Relaxed structures: ZnS

Biaxial strain was applied to ZnS in the (10-10) plane. Positive strain is tensile. The atoms and the rest of the lattice relaxed, so that the only stress is the imposed one.

ZnS (P63mc), -0.5% biaxial strain in the (10-10) plane, relaxed in PBE (GPAW):
{"group": "Cmc2_1", "cell": {"a": 3.827, "b": 6.687, "c": 25.013}, "sites": [["S", "4a", 0, 0.0003, 0.5938], ["S", "4a", 0, 0.3318, 0.9689], ["S", "4a", 0, 0.3324, 0.7187], ["S", "4a", 0, 0.3364, 0.344], ["Zn", "4a", 0, 0.0004, 0.4999], ["Zn", "4a", 0, 0.3314, 0.875], ["Zn", "4a", 0, 0.3325, 0.6248], ["Zn", "4a", 0, 0.3354, 0.2499]]}

ZnS (P63mc), -1% biaxial strain in the (10-10) plane, relaxed in PBE (GPAW):
{"group": "Cmc2_1", "cell": {"a": 3.808, "b": 6.714, "c": 24.887}, "sites": [["S", "4a", 0, 0.0006, 0.5939], ["S", "4a", 0, 0.3302, 0.969], ["S", "4a", 0, 0.3314, 0.7188], ["S", "4a", 0, 0.3396, 0.3441], ["Zn", "4a", 0, 0.0008, 0.4998], ["Zn", "4a", 0, 0.3294, 0.8749], ["Zn", "4a", 0, 0.3316, 0.6247], ["Zn", "4a", 0, 0.3375, 0.2498]]}

ZnS (P63mc), -1.5% biaxial strain in the (10-10) plane, other dimensions held, relaxed in PBE (GPAW):
{"group": "Cmc2_1", "cell": {"a": 3.789, "b": 6.663, "c": 24.761}, "sites": [["S", "4a", 0, 0.0003, 0.5939], ["S", "4a", 0, 0.3299, 0.969], ["S", "4a", 0, 0.3306, 0.7188], ["S", "4a", 0, 0.34, 0.3441], ["Zn", "4a", 0, 0.0014, 0.4998], ["Zn", "4a", 0, 0.3287, 0.875], ["Zn", "4a", 0, 0.3316, 0.6247], ["Zn", "4a", 0, 0.338, 0.2499]]}
